Tetragonal Ba2CuAgC from first principles

Ba2CuAgC was derived from Ba2IrAgC (P4/mmm) by replacing Ir by Cu.

We optimised the atoms and lattice with plane-wave r2SCAN in our DFT code, keeping the symmetry. For comparison we relaxed it with PBEsol (our DFT code).

Computing times, on virtual CPUs of a shared AMD EPYC server
Method | k-points | One run
r2SCAN (our DFT code) | 6×6×9 | 77 s on 1 CPU
PBEsol (our DFT code) | 6×6×9 | 43 s on 1 CPU
rSCAN (VASP) | 6×6×9 | not given
HSE06 (our DFT code) | 5×5×7 | 71 s on 2 CPUs
One run is the wall time to compute the 5-atom cell from scratch, at fixed geometry with those k-points, plus any analysis of its bands, orbitals and charges, which differs between methods.

The formation energy's elemental references include diamond-cubic C. The plasma energy is the unscreened one, from the bands' slopes on the Fermi surface, which was sampled on a fine grid of its own, and not on the k-mesh. It is not the plasmon's energy, which is shifted by transitions between bands. Among metals that have been measured, Drude fits to optical data mostly come within 10% of such values for simple and noble metals. They are up to about 40% lower for transition metals and their compounds, and lower still for strongly correlated ones. The mean over directions is a root mean square. The product ρλ of resistivity and mean free path follows from the Fermi surface alone, which was sampled on a fine grid of its own, and not on the k-mesh. It assumes one mean free path λ for all electrons, and gives neither ρ nor λ by itself. The smaller it is, the less resistivity a thin film's or wire's surfaces add. As a guide to real films it is rough: among metals that have been measured, fits to resistivity against thickness match it for some, and are larger for most, at times tenfold. The mean over directions is a harmonic one, and can be far from the value in any one direction: here the values in the basal plane and along c differ by a factor of up to 1.9.

The crystal is tetragonal (P4/mmm). Its primitive cell in fractional coordinates:
a, b, c = 5.904, 5.904, 3.714 Å; α, β, γ = 90°, 90°, 90°
C 0 0 0.5
Ag 0.5 0.5 0
Ba 0 0.5 0.5
Ba 0.5 0 0.5
Cu 0 0 0

Property | r2SCAN | PBEsol
Formation energy (eV/atom) | 0.064 | 0.133
Volume per atom (Å³) | 25.89 | 24.83
Drude plasma energy (mean over directions), in eV | 2.87 | 3.02
Resistivity times mean free path, ρλ (mean over directions), in 10⁻¹⁶ Ω m² | 28.1 | 24.6

It has no band gap in r2SCAN, and the states at the Fermi level are mainly Ba s, C p and Ba d. It has none in HSE06 either.

At 0 K, PBEsol finds an imaginary vibration in a supercell of 80 atoms, which may only come from too few k-points. In r2SCAN it is unstable against its elements.